Relaxed structures: Zr4Al2CN

In Zr4Al2CN, every Zr atom was replaced by Ti, Mo or Hf. Each began in the structure of Zr4Al2CN, and the atoms and the lattice relaxed within its symmetry.

Mo4Al2CN (P-3m1), relaxed in PBEsol (VASP):
{"group": "P-3m1", "cell": {"a": 2.956, "c": 13.651}, "sites": [["Al", "2d", "1/3", "2/3", 0.2513], ["C", "1b", 0, 0, 0.5], ["Mo", "2d", "1/3", "2/3", 0.5892], ["Mo", "2d", "1/3", "2/3", 0.9086], ["N", "1a", 0, 0, 0]]}
